Relaxed structures: Hf2Zr2CN2

One point defect at a time was put into Hf2Zr2CN2: Hf vacancy (6-fold site); Hf interstitial. The perfect cell has 28 atoms. Its lattice was held, and the atoms relaxed.

A neutral Hf vacancy (6-fold site) in Hf2Zr2CN2 (R3m), 28-atom cell, relaxed in PBEsol (Quantum ESPRESSO):
{"group": "R3m", "cell": {"a": 6.433, "c": 31.746}, "sites": [["C", "3a", 0, 0, 0], ["C", "9b", 0.1741, 0.3482, 0.3297], ["Hf", "3a", 0, 0, 0.2069], ["Hf", "9b", 0.0011, 0.5005, 0.2059], ["Hf", "9b", 0.0094, 0.5047, 0.3761], ["N", "3a", 0, 0, 0.0841], ["N", "3a", 0, 0, 0.4995], ["N", "9b", 0.1683, 0.3365, 0.834], ["N", "9b", 0.1744, 0.3488, 0.4196], ["Zr", "3a", 0, 0, 0.6246], ["Zr", "3a", 0, 0, 0.795], ["Zr", "9b", 0.1688, 0.3377, 0.1242], ["Zr", "9b", 0.1693, 0.3385, 0.9622]]}

A neutral Hf interstitial in Hf2Zr2CN2 (R3m), 28-atom cell, relaxed in PBEsol (Quantum ESPRESSO):
{"group": "R3m", "cell": {"a": 6.433, "c": 31.746}, "sites": [["C", "3a", 0, 0, 0.9993], ["C", "9b", 0.1731, 0.3463, 0.3348], ["Hf", "3a", 0, 0, 0.2063], ["Hf", "3a", 0, 0, 0.3777], ["Hf", "3a", 0, 0, 0.9276], ["Hf", "9b", 0.0095, 0.5048, 0.2013], ["Hf", "9b", 0.1676, 0.3352, 0.7084], ["N", "3a", 0, 0, 0.0844], ["N", "3a", 0, 0, 0.496], ["N", "9b", 0.0003, 0.5002, 0.0851], ["N", "9b", 0.1681, 0.3361, 0.8313], ["Zr", "3a", 0, 0, 0.6245], ["Zr", "3a", 0, 0, 0.7908], ["Zr", "9b", 0.0034, 0.5017, 0.7913], ["Zr", "9b", 0.1844, 0.3688, 0.9644]]}
